Relaxed structures: CoNiSi4

Films of CoNiSi4 with (100) faces were cut to different thicknesses. Each has the bulk's composition, and bare surfaces. Indices refer to the conventional cell of the ordered crystal (P4/nmm). On the cubic axes of the simpler crystal in which Co and Ni aren't told apart, (100) is of the type {110}. The in-plane lattice was held at the bulk's, and all atoms relaxed.

CoNiSi4 (P4/nmm), relaxed in PBEsol (GPAW):
{"group": "P4/nmm", "origin": 2, "cell": {"a": 3.773, "c": 10.743}, "sites": [["Co", "2c", 0.25, 0.25, 0.6269], ["Ni", "2c", 0.25, 0.25, 0.1236], ["Si", "2a", 0.25, 0.75, 0], ["Si", "2b", 0.25, 0.75, 0.5], ["Si", "4f", 0.25, 0.75, 0.2538]]}

The (100) surface of CoNiSi4 (P4/nmm), 3.8 Å film, relaxed in PBEsol (GPAW):
12
Lattice="3.7731 0 0 0 10.7442 0 0 0 14.8822" pbc="T T F"
Ni 0 1.348 6.426
Co 0 6.718 6.428
Si 1.887 8.09 6.548
Si 1.887 2.77 6.572
Si 1.887 5.33 6.58
Si 1.887 10.671 6.556
Si 0 0.073 8.327
Si 0 2.654 8.334
Si 0 5.414 8.302
Si 0 7.974 8.31
Co 1.887 4.027 8.454
Ni 1.887 9.397 8.456

The (100) surface of CoNiSi4 (P4/nmm), 5.6 Å film, relaxed in PBEsol (GPAW):
18
Lattice="3.7731 0 0 0 10.7442 0 0 0 16.7644" pbc="T T F"
Si 1.887 10.698 6.421
Ni 0 1.315 6.515
Si 1.887 2.664 6.526
Co 0 6.736 6.522
Si 1.887 8.094 6.491
Si 1.887 5.404 6.565
Si 0 0.008 8.382
Si 0 2.696 8.382
Co 1.887 4.013 8.382
Si 0 5.389 8.382
Si 0 8.032 8.382
Ni 1.887 9.43 8.382
Ni 0 1.315 10.249
Si 1.887 2.664 10.239
Si 1.887 5.404 10.2
Co 0 6.736 10.243
Si 1.887 8.094 10.274
Si 1.887 10.698 10.343

The (100) surface of CoNiSi4 (P4/nmm), 7.5 Å film, relaxed in PBEsol (GPAW):
24
Lattice="3.7731 0 0 0 10.7442 0 0 0 18.6466" pbc="T T F"
Ni 0 1.331 6.423
Si 1.887 10.64 6.446
Si 1.887 2.771 6.458
Si 1.887 5.323 6.522
Co 0 6.719 6.48
Si 1.887 8.107 6.504
Si 0 0.014 8.284
Si 0 2.704 8.306
Si 0 8.01 8.33
Co 1.887 4 8.428
Si 0 5.378 8.361
Ni 1.887 9.42 8.473
Ni 0 1.325 10.174
Co 0 6.744 10.218
Si 1.887 2.735 10.316
Si 1.887 5.366 10.286
Si 1.887 8.04 10.34
Si 1.887 10.73 10.362
Si 0 2.637 12.143
Si 0 5.421 12.124
Si 0 0.105 12.2
Co 1.887 4.025 12.167
Si 0 7.973 12.189
Ni 1.887 9.413 12.224
